Crystal record: TaSbO5 (Cc)

This crystal was derived from NbSbO5 (Cc; itself made from Nb2O5 by substitution) by replacing Nb by Ta.

VASP relaxed the cell in PBE, with PBE PAW potentials (O, Sb, Ta_pv), a 520 eV cutoff, Gaussian smearing of 0.02 eV. That geometry also served for mBJ (VASP). A copy was also relaxed with the machine-learned potential MACE-MPA-0.

Computing times, on virtual CPUs of a shared server
Method | k-points | One run
PBE (VASP) | 5×5×5 | 3.5 min on 1 CPU
mBJ (VASP) | 5×5×5 | 5.9 min on 4 CPUs
MACE-MPA-0 | n/a | under 1 s on 1 CPU
One run is the wall time to compute the 14-atom cell from scratch, at fixed geometry with those k-points, plus any analysis of its bands, orbitals and charges, which differs between methods.

data_TaSbO5
_symmetry_space_group_name_H-M 'Cc'
_symmetry_Int_Tables_number 9
_cell_length_a 13.07
_cell_length_b 4.882
_cell_length_c 5.515
_cell_angle_alpha 90
_cell_angle_beta 103.06
_cell_angle_gamma 90
loop_
_atom_site_label
_atom_site_fract_x
_atom_site_fract_y
_atom_site_fract_z
O1 0.2965 0.5742 0.3763
O2 0.2024 0.0768 0.1245
O3 0.0007 0.104 0.7483
O4 0.3873 0.0601 0.5284
O5 0.1016 0.4223 0.4572
Ta1 0.3663 0.2546 0.2301
Sb1 0.1453 0.7417 0.2852

Property | Method and value
Band gap (eV) | PBE gives 2.05, mBJ gives 3.23
Formation energy (eV/atom) | PBE gives −2.065, MACE-MPA-0 gives −2.228
Volume per atom (Å³) | PBE gives 12.24, MACE-MPA-0 gives 12.22
Bulk modulus (GPa) | MACE-MPA-0 gives 125
Harmonic-mean electron mass (m_e) | PBE gives 0.595, mBJ gives 0.744
Harmonic-mean hole mass (m_e) | mBJ gives 4.28

In PBE the gap is direct; the valence edge is mainly O p; the conduction edge is mainly O p and Sb s. Local-orbital PBE in the program CP2K disagrees on the harmonic-mean hole mass, giving 2.38 m_e.

At 0 K, MACE-MPA-0 finds no imaginary vibration at the zone centre.